Crystal record: ScCu2Ga3 (P6/mmm)

This crystal was modelled from ScCu2Al3 (P6/mmm) by replacing Al by Ga.

How was it computed?
Structure relaxed by r2SCAN in the program VASP. Relaxed separately: the machine-learned potential PET-OMAD-S.

Computing times, on virtual CPUs of a shared AMD EPYC server
Method | k-points | One run
r2SCAN (VASP) | 8×8×9 | not given
r2SCAN (GPAW) | 8×8×9 | 1.9 min on 4 CPUs
r2SCAN-L (VASP) | 8×8×9 | not given
PET-OMAD-S | n/a | under 1 s on 1 CPU
One run is the wall time to compute the 6-atom cell from scratch, at fixed geometry with those k-points, plus any analysis of its bands, orbitals and charges, which differs between methods.

A machine-learned potential finds that this structure, once disturbed, distorts and gains at least 61 meV per atom. The density of states is a broadened average over interpolated bands, and can be 20% or more from the value at the Fermi level itself. The k-mesh alone can make changes of about 3% in the density of states, so its trend here is hardly resolved.

Where are the atoms?
{"space_group": "P6/mmm (No. 191)", "abc_angstrom": [5.156, 5.156, 3.999], "angles": [90, 90, 120], "sites": [["Ga", "3g", 0, 0.5, 0.5], ["Sc", "1a", 0, 0, 0], ["Cu", "2c", 0.3333, 0.6667, 0]]}

What does the calculation predict?
Property | Method and value
Formation energy (eV/atom) | r2SCAN gives −0.313, PET-OMAD-S gives −0.313
Volume per atom (Å³) | r2SCAN gives 15.34, PET-OMAD-S gives 15.19
Bulk modulus (GPa) | PET-OMAD-S gives 98
Density of states within 0.4 eV of E_F (states/eV per atom) | r2SCAN gives 0.28

It has no band gap in r2SCAN.

What is known of its stability?
At 0 K, PET-OMAD-S finds it unstable, with imaginary vibration at the zone centre (down to 47i cm⁻¹).